TaNbCl6Br2 (C2)

TaNbCl6Br2 was built from NbCl3Br (C2/m) by replacing 50% of the Nb by Ta in an ordered pattern.

Structure relaxed by HSE06+D3 in the program VASP. Relaxed separately: r2SCAN+D3(BJ) (VASP) and the machine-learned potential MACE-MPA-0+D3(BJ).

Computing times, on virtual CPUs of a shared Intel Xeon server
Method | k-points | One run
HSE06+D3 (VASP) | 2×2×2 | not given
r2SCAN+D3(BJ) (VASP) | 5×5×4 | not given
r2SCAN (Quantum ESPRESSO) | 5×5×4 | 12 min on 8 CPUs
OFR2 (VASP) | 5×5×4 | not given
RS-DDH (VASP) | 3×3×2 | not given
MACE-MPA-0+D3(BJ) | n/a | under 1 s on 1 CPU
One run is the wall time to compute the 10-atom cell from scratch, at fixed geometry with those k-points, plus any analysis of its bands, orbitals and charges, which differs between methods. One run of RS-DDH (VASP) leaves out the run for its permittivity. Semilocal runs correct the energies, forces and stresses of HSE06+D3 (VASP) for a coarse k-mesh, and a single run's time leaves them out.

The formation energy's elemental references include the Br2 molecule. HSE06+D3 (VASP): In tests on layered crystals, this functional mostly had a layer's own lattice within 1%, but put the layers 2 to 3% too far apart. The HSE06+D3 k-mesh is coarse, which can put its gap about 0.1 eV off.

data_TaNbCl6Br2
_symmetry_space_group_name_H-M 'C2'
_symmetry_Int_Tables_number 5
_cell_length_a 12.472
_cell_length_b 6.887
_cell_length_c 8.319
_cell_angle_alpha 90
_cell_angle_beta 130.65
_cell_angle_gamma 90
loop_
_atom_site_label
_atom_site_fract_x
_atom_site_fract_y
_atom_site_fract_z
Cl1 0.1724 0.4976 0.1538
Cl2 0.0188 0.2422 0.2933
Cl3 0.0187 0.756 0.2927
Br1 0.2158 0.0036 0.1917
Ta1 0 0.2209 0
Nb1 0 0.7802 0

Band gap (eV): HSE06+D3 gives 2.13, r2SCAN+D3(BJ) gives 1.29
Formation energy (eV/atom): r2SCAN+D3(BJ) gives −1.511, MACE-MPA-0+D3(BJ) gives −1.429
Volume per atom (Å³): HSE06+D3 gives 27.11, r2SCAN+D3(BJ) gives 25.70, MACE-MPA-0+D3(BJ) gives 26.10
Bulk modulus (GPa): HSE06+D3 gives 13, r2SCAN+D3(BJ) gives 18, MACE-MPA-0+D3(BJ) gives 14

In HSE06+D3 the gap is nearly direct; the conduction edge is mainly Nb d and Ta d. Local-orbital LDA in the program SIESTA disagrees on the volume per atom, giving 22.38 Å³. The hybrid RS-DDH in the program VASP disagrees on the band gap, giving 2.77 eV.

At 0 K, rev-vdW-DF2 in the program VASP finds no imaginary vibration at the zone centre. Its HSE06+D3 energy of mixing from NbCl3Br and TaCl3Br in the C2/m structure is −4 meV/atom.